Relaxed structures: SnSi4Ge5

Biaxial strain was applied to SnSi4Ge5 in the (10-10) plane. Positive strain is tensile. Indices refer to the conventional cell of the ordered crystal (R3m). On the cubic axes of the simpler crystal in which Si and Sn aren't told apart, (10-10) is of the type {211}. The atoms and the rest of the lattice relaxed, so that the only stress is the imposed one.

SnSi4Ge5 (R3m), -0.5% biaxial strain in the (10-10) plane, relaxed in PBEsol (VASP):
{"group": "Cm", "cell": {"a": 6.933, "b": 3.97, "c": 16.451, "beta": 98.21}, "sites": [["Ge", "2a", 0.0544, 0, 0.1628], ["Ge", "2a", 0.1461, 0.5, 0.9361], ["Ge", "2a", 0.2482, 0, 0.7437], ["Ge", "2a", 0.3503, 0.5, 0.55], ["Ge", "2a", 0.4524, 0, 0.3563], ["Si", "2a", 0.0965, 0.5, 0.7905], ["Si", "2a", 0.1986, 0, 0.5966], ["Si", "2a", 0.3007, 0.5, 0.403], ["Si", "2a", 0.4027, 0, 0.2092], ["Sn", "2a", 0.0002, 0, 0.0016]]}

SnSi4Ge5 (R3m), -1% biaxial strain in the (10-10) plane, relaxed in PBEsol (VASP):
{"group": "Cm", "cell": {"a": 6.955, "b": 3.951, "c": 16.376, "beta": 98.4}, "sites": [["Ge", "2a", 0.0473, 0.5, 0.6435], ["Ge", "2a", 0.1494, 0, 0.4499], ["Ge", "2a", 0.2517, 0.5, 0.2562], ["Ge", "2a", 0.3532, 0, 0.0638], ["Ge", "2a", 0.4451, 0.5, 0.837], ["Si", "2a", 0.0976, 0.5, 0.7909], ["Si", "2a", 0.1997, 0, 0.5972], ["Si", "2a", 0.3018, 0.5, 0.4035], ["Si", "2a", 0.404, 0, 0.2096], ["Sn", "2a", 0.0002, 0, 0.9984]]}

SnSi4Ge5 (R3m), -1.5% biaxial strain in the (10-10) plane, relaxed in PBEsol (VASP):
{"group": "Cm", "cell": {"a": 6.979, "b": 3.931, "c": 16.301, "beta": 98.58}, "sites": [["Ge", "2a", 0.0469, 0.5, 0.6433], ["Ge", "2a", 0.1491, 0, 0.4498], ["Ge", "2a", 0.2516, 0.5, 0.2561], ["Ge", "2a", 0.3525, 0, 0.0638], ["Ge", "2a", 0.4445, 0.5, 0.8368], ["Si", "2a", 0.0977, 0.5, 0.791], ["Si", "2a", 0.2, 0, 0.5973], ["Si", "2a", 0.3022, 0.5, 0.4038], ["Si", "2a", 0.4048, 0, 0.2099], ["Sn", "2a", 0.0007, 0, 0.9983]]}

SnSi4Ge5 (R3m), -1.5% biaxial strain in the (10-10) plane, other dimensions held, relaxed in PBEsol (VASP):
{"group": "Cm", "cell": {"a": 6.912, "b": 3.931, "c": 16.282, "beta": 98.13}, "sites": [["Ge", "2a", 0.0469, 0.5, 0.6435], ["Ge", "2a", 0.1493, 0, 0.4499], ["Ge", "2a", 0.252, 0.5, 0.2562], ["Ge", "2a", 0.3534, 0, 0.064], ["Ge", "2a", 0.4444, 0.5, 0.8369], ["Si", "2a", 0.0972, 0.5, 0.7908], ["Si", "2a", 0.1996, 0, 0.5972], ["Si", "2a", 0.302, 0.5, 0.4036], ["Si", "2a", 0.4046, 0, 0.2098], ["Sn", "2a", 0.0005, 0, 0.998]]}
